Relaxed structures: V3C

In V3C, every V atom was replaced by Ti, Nb or Ta. Each began in the structure of V3C, and the atoms and the lattice relaxed within its symmetry.

Ti3C (Cmcm), relaxed in r2SCAN (VASP):
{"group": "Cmcm", "cell": {"a": 3.057, "b": 9.78, "c": 7.164}, "sites": [["C", "4c", 0, 0.2515, 0.25], ["Ti", "4c", 0, 0.0888, 0.75], ["Ti", "8f", 0, 0.3553, 0.5615]]}

Ti3C (Cmcm), relaxed in PBEsol (GPAW):
{"group": "Cmcm", "cell": {"a": 3.029, "b": 9.771, "c": 7.022}, "sites": [["C", "4c", 0, 0.2546, 0.25], ["Ti", "4c", 0, 0.0875, 0.75], ["Ti", "8f", 0, 0.3551, 0.5624]]}

Nb3C (Cmcm), relaxed in PBEsol (GPAW):
{"group": "Cmcm", "cell": {"a": 3.222, "b": 9.287, "c": 7.511}, "sites": [["C", "4c", 0, 0.2382, 0.25], ["Nb", "4c", 0, 0.0489, 0.75], ["Nb", "8f", 0, 0.3514, 0.5588]]}

Ta3C (Cmcm), unstable to distortion according to a learned potential, relaxed in PBEsol (GPAW):
{"group": "Cmcm", "cell": {"a": 3.213, "b": 9.348, "c": 7.541}, "sites": [["C", "4c", 0, 0.2383, 0.25], ["Ta", "4c", 0, 0.0529, 0.75], ["Ta", "8f", 0, 0.3536, 0.5596]]}

Ta3C (Cmcm), held on the lattice of V3C, relaxed in r2SCAN (VASP):
{"group": "Cmcm", "cell": {"a": 2.983, "b": 8.485, "c": 6.806}, "sites": [["C", "4c", 0, 0.2406, 0.25], ["Ta", "4c", 0, 0.052, 0.75], ["Ta", "8f", 0, 0.3557, 0.5558]]}

Ta3C (Cmcm), held on the lattice of V3C, relaxed in PBEsol (GPAW):
{"group": "Cmcm", "cell": {"a": 2.966, "b": 8.427, "c": 6.785}, "sites": [["C", "4c", 0, 0.2409, 0.25], ["Ta", "4c", 0, 0.0534, 0.75], ["Ta", "8f", 0, 0.3562, 0.556]]}
